Relaxed structures: HfNb5C4

One point defect at a time was put into HfNb5C4: C vacancy (next to 2 Hf and 4 Nb); Nb interstitial. The perfect cell has 30 atoms. Its lattice was held, and the atoms relaxed.

HfNb5C4 (P-1), relaxed in r2SCAN:
{"group": "P-1", "cell": {"a": 3.157, "b": 6.336, "c": 7.074, "alpha": 103.96, "beta": 102.89, "gamma": 90.0}, "sites": [["C", "2i", 0.1695, 0.0879, 0.3386], ["C", "2i", 0.4954, 0.7403, 0.9909], ["Hf", "1a", 0, 0, 0], ["Nb", "1c", 0, 0.5, 0], ["Nb", "2i", 0.3319, 0.6743, 0.6642], ["Nb", "2i", 0.3347, 0.1544, 0.6697]]}

HfNb5C4 (started in P-1), relaxed in PBEsol (doubtful: it relaxed to a cell whose proportions differ from the given one's by over 8%):
{"group": "C2/m", "cell": {"a": 13.673, "b": 3.136, "c": 6.299, "beta": 104.42}, "sites": [["C", "4i", 0.0047, 0.5, 0.26], ["C", "4i", 0.1696, 0, 0.0885], ["Hf", "2a", 0, 0, 0], ["Nb", "2c", 0, 0, 0.5], ["Nb", "4i", 0.165, 0.5, 0.8457], ["Nb", "4i", 0.1684, 0.5, 0.326]]}

A neutral C vacancy (next to 2 Hf and 4 Nb) in HfNb5C4 (P-1), 30-atom cell, relaxed in r2SCAN:
29
Lattice="-1.5687 3.1571 6.1384 -5.3273 1.5785 -6.1393 -6.8959 -4.7356 -0.001" pbc="T T T"
Hf -5.339 1.555 -6.084
Nb -7.857 0.007 -5.187
C -5.669 0 -4.538
Nb -10.433 -1.573 -4.16
Nb -6.117 -1.548 -3.102
Nb -6.121 1.584 -3.051
Nb -8.8 -3.166 -2.067
Nb -8.675 -0.009 -2.008
C -6.531 -0.027 -1.592
C -6.54 3.184 -1.583
Nb -11.274 -1.567 -0.947
Nb -4.381 -0.013 -0.933
C -9.087 -1.579 -0.564
C -2.194 0.002 -0.553
C -9.093 1.574 -0.54
Hf -6.903 -1.554 0.036
Hf -6.893 1.576 -0.006
C -4.697 -1.584 0.53
C -11.592 0.009 0.529
C -4.688 1.574 0.542
Nb -9.41 -0.012 0.944
Nb -2.502 1.585 0.924
C -7.256 -3.143 1.614
C -7.248 -0.01 1.604
Nb -5.097 -0.001 2.018
Nb -5.069 3.157 2.003
Nb -7.704 -1.598 3.065
Nb -3.36 1.585 4.142
Nb -5.872 -0.008 5.187

A neutral C vacancy (next to 2 Hf and 4 Nb) in HfNb5C4 (P-1), 30-atom cell, relaxed in PBEsol (doubtful: it relaxed to a cell whose proportions differ from the given one's by over 8%):
29
Lattice="-1.5622 3.1359 6.1018 -5.2741 1.568 -6.0948 -6.8363 -4.7039 0.007" pbc="T T T"
Hf -5.284 1.547 -6.042
Nb -7.779 0.006 -5.149
C -5.616 -0.001 -4.502
Nb -10.332 -1.563 -4.117
Nb -6.058 -1.539 -3.073
Nb -6.063 1.572 -3.025
Nb -8.72 -3.143 -2.042
Nb -8.607 -0.009 -1.987
C -6.477 -0.026 -1.577
C -6.484 3.161 -1.567
Nb -11.177 -1.558 -0.927
Nb -4.343 -0.011 -0.925
C -9.01 -1.57 -0.553
C -2.176 0.003 -0.552
C -9.018 1.564 -0.532
Hf -6.843 -1.545 0.044
Hf -6.835 1.565 0.002
C -4.654 -1.574 0.535
C -11.489 0.008 0.545
C -4.646 1.565 0.546
Nb -9.328 -0.01 0.949
Nb -2.481 1.574 0.921
C -7.194 -3.12 1.615
C -7.185 -0.01 1.606
Nb -5.046 -0.002 2.009
Nb -5.027 3.135 1.999
Nb -7.637 -1.589 3.057
Nb -3.343 1.575 4.115
Nb -5.836 -0.007 5.163

A neutral Nb interstitial in HfNb5C4 (P-1), 30-atom cell, relaxed in r2SCAN:
{"group": "P-1", "cell": {"a": 7.079, "b": 8.28, "c": 8.365, "alpha": 65.01, "beta": 85.99, "gamma": 65.46}, "sites": [["C", "2i", 0.0008, 0.7646, 0.2456], ["C", "2i", 0.1096, 0.3044, 0.3608], ["C", "2i", 0.2195, 0.3686, 0.9703], ["C", "2i", 0.3234, 0.9103, 0.0798], ["C", "2i", 0.335, 0.4259, 0.5856], ["C", "2i", 0.4433, 0.9696, 0.6897], ["Hf", "1g", 0, 0.5, 0.5], ["Hf", "2i", 0.3311, 0.1655, 0.8351], ["Nb", "2i", 0.0613, 0.9092, 0.9285], ["Nb", "2i", 0.1016, 0.5394, 0.1218], ["Nb", "2i", 0.1253, 0.0537, 0.5921], ["Nb", "2i", 0.2179, 0.6134, 0.7255], ["Nb", "2i", 0.2422, 0.1146, 0.2243], ["Nb", "2i", 0.3315, 0.6699, 0.3309], ["Nb", "2i", 0.4369, 0.2232, 0.452], ["Nb", "2i", 0.466, 0.7109, 0.9376]]}

A neutral Nb interstitial in HfNb5C4 (P-1), 30-atom cell, relaxed in PBEsol (doubtful: it relaxed to a cell whose proportions differ from the given one's by over 8%):
{"group": "P-1", "cell": {"a": 7.036, "b": 8.211, "c": 8.298, "alpha": 65.15, "beta": 86.04, "gamma": 65.42}, "sites": [["C", "2i", 0.0008, 0.7659, 0.2446], ["C", "2i", 0.1097, 0.3037, 0.3608], ["C", "2i", 0.2196, 0.3686, 0.9704], ["C", "2i", 0.3217, 0.9105, 0.0794], ["C", "2i", 0.3352, 0.4261, 0.5856], ["C", "2i", 0.4423, 0.9687, 0.6897], ["Hf", "1g", 0, 0.5, 0.5], ["Hf", "2i", 0.3317, 0.1655, 0.8348], ["Nb", "2i", 0.0604, 0.9078, 0.9284], ["Nb", "2i", 0.1016, 0.5394, 0.1224], ["Nb", "2i", 0.1243, 0.0543, 0.592], ["Nb", "2i", 0.2175, 0.6136, 0.7259], ["Nb", "2i", 0.2432, 0.1144, 0.2239], ["Nb", "2i", 0.3318, 0.6693, 0.3314], ["Nb", "2i", 0.4365, 0.2229, 0.4523], ["Nb", "2i", 0.4663, 0.7109, 0.9378]]}
